Relaxed structures: CaAg2Ge2

Biaxial strain was applied to CaAg2Ge2 in the (001) plane. Positive strain is tensile. The atoms and the rest of the lattice relaxed, so that the only stress is the imposed one.

CaAg2Ge2 (I4/mmm), relaxed in TM (VASP):
{"group": "I4/mmm", "cell": {"a": 4.259, "c": 10.933}, "sites": [["Ag", "4d", 0, 0.5, 0.25], ["Ca", "2a", 0, 0, 0], ["Ge", "4e", 0, 0, 0.3917]]}

CaAg2Ge2 (I4/mmm), +1.5% biaxial strain in the (001) plane, relaxed in r2SCAN (VASP):
{"group": "I4/mmm", "cell": {"a": 4.384, "c": 10.776}, "sites": [["Ag", "4d", 0, 0.5, 0.25], ["Ca", "2a", 0, 0, 0], ["Ge", "4e", 0, 0, 0.3887]]}

CaAg2Ge2 (I4/mmm), +1.5% biaxial strain in the (001) plane, relaxed in PBEsol (GPAW):
{"group": "I4/mmm", "cell": {"a": 4.36, "c": 10.606}, "sites": [["Ag", "4d", 0, 0.5, 0.25], ["Ca", "2a", 0, 0, 0], ["Ge", "4e", 0, 0, 0.3862]]}

CaAg2Ge2 (I4/mmm), +3% biaxial strain in the (001) plane, relaxed in r2SCAN (VASP):
{"group": "I4/mmm", "cell": {"a": 4.449, "c": 10.616}, "sites": [["Ag", "4d", 0, 0.5, 0.25], ["Ca", "2a", 0, 0, 0], ["Ge", "4e", 0, 0, 0.3867]]}

CaAg2Ge2 (I4/mmm), +3% biaxial strain in the (001) plane, relaxed in PBEsol (GPAW):
{"group": "I4/mmm", "cell": {"a": 4.424, "c": 10.442}, "sites": [["Ag", "4d", 0, 0.5, 0.25], ["Ca", "2a", 0, 0, 0], ["Ge", "4e", 0, 0, 0.384]]}

CaAg2Ge2 (I4/mmm), +4.5% biaxial strain in the (001) plane, relaxed in r2SCAN (VASP):
{"group": "I4/mmm", "cell": {"a": 4.513, "c": 10.46}, "sites": [["Ag", "4d", 0, 0.5, 0.25], ["Ca", "2a", 0, 0, 0], ["Ge", "4e", 0, 0, 0.3848]]}

CaAg2Ge2 (I4/mmm), +4.5% biaxial strain in the (001) plane, relaxed in PBEsol (GPAW):
{"group": "I4/mmm", "cell": {"a": 4.489, "c": 10.295}, "sites": [["Ag", "4d", 0, 0.5, 0.25], ["Ca", "2a", 0, 0, 0], ["Ge", "4e", 0, 0, 0.3821]]}

CaAg2Ge2 (I4/mmm), +4.5% biaxial strain in the (001) plane, relaxed in TM (VASP):
{"group": "I4/mmm", "cell": {"a": 4.451, "c": 10.398}, "sites": [["Ag", "4d", 0, 0.5, 0.25], ["Ca", "2a", 0, 0, 0], ["Ge", "4e", 0, 0, 0.3839]]}

CaAg2Ge2 (I4/mmm), +4.5% biaxial strain in the (001) plane, other dimensions held, relaxed in r2SCAN (VASP):
{"group": "I4/mmm", "cell": {"a": 4.513, "c": 10.926}, "sites": [["Ag", "4d", 0, 0.5, 0.25], ["Ca", "2a", 0, 0, 0], ["Ge", "4e", 0, 0, 0.3877]]}

CaAg2Ge2 (I4/mmm), +4.5% biaxial strain in the (001) plane, other dimensions held, relaxed in PBEsol (GPAW):
{"group": "I4/mmm", "cell": {"a": 4.489, "c": 10.768}, "sites": [["Ag", "4d", 0, 0.5, 0.25], ["Ca", "2a", 0, 0, 0], ["Ge", "4e", 0, 0, 0.3847]]}

CaAg2Ge2 (I4/mmm), +4.5% biaxial strain in the (001) plane, other dimensions held, relaxed in TM (VASP):
{"group": "I4/mmm", "cell": {"a": 4.451, "c": 10.935}, "sites": [["Ag", "4d", 0, 0.5, 0.25], ["Ca", "2a", 0, 0, 0], ["Ge", "4e", 0, 0, 0.3887]]}
